Computed properties of LiCrSSe (Cm)

This crystal was derived from LiVSSe (P3m1; itself made from LiVS2 by substitution) by replacing V by Cr.

PBEsol: plane-wave DFT (VASP), gave the structure
PET-OMat-S: machine-learned potential, relaxed for itself

Computing times, on virtual CPUs of a shared server
Method | k-points | One run
PBEsol (VASP) | 10×7×10 | 4 min on 8 CPUs
PET-OMat-S | n/a | under 1 s on 1 CPU
One run is the wall time to compute the 8-atom cell from scratch, at fixed geometry with those k-points, plus any analysis of its bands, orbitals and charges, which differs between methods.

The relaxed crystal lies within 0.1 Å of the higher symmetry P3m1. In a test of crystals so near a higher symmetry, about one in twenty had stopped over 1 meV per atom short of its minimum. The formation energy's elemental references include the S8 molecule. In PBEsol, the conduction edge lies off the points of symmetry and was only roughly located, which at times puts the electron mass 10% or more off. Bulk LiCrSSe was computed with one antiparallel order, which can lower its symmetry. At its relaxed geometry under PBEsol, the parallel order ends about 40 meV per magnetic atom higher, and no other order was tried.

The crystal is monoclinic (Cm). Its 8-atom cell in JSON:
{"lattice_angstrom": [[3.5309, 0.0, 0.0], [0.0, 5.9907, -0.0239], [1.7654, 2.9718, 6.11]], "species": ["Li", "Li", "S", "S", "Cr", "Cr", "Se", "Se"], "fractional": [[0.7577, 0.7574, 0.4847], [0.2577, 0.2574, 0.4847], [0.3869, 0.0515, 0.2262], [0.8869, 0.5515, 0.2262], [0.9931, 0.9936, 0.0138], [0.4931, 0.4936, 0.0138], [0.6124, 0.9474, 0.7753], [0.1124, 0.4474, 0.7753]]}

Property | Method and value
Band gap (eV) | PBEsol gives 0.78
Formation energy (eV/atom) | PBEsol gives −0.916, PET-OMat-S gives −0.925
Volume per atom (Å³) | PBEsol gives 16.19, PET-OMat-S gives 17.18
Bulk modulus (GPa) | PET-OMat-S gives 53
Harmonic-mean electron mass (m_e) | PBEsol gives 0.639

In PBEsol the gap is indirect; the valence edge is mainly Se p and S p; the conduction edge is mainly Cr d.

At 0 K, PET-OMat-S finds no imaginary vibration in a supercell of 32 atoms.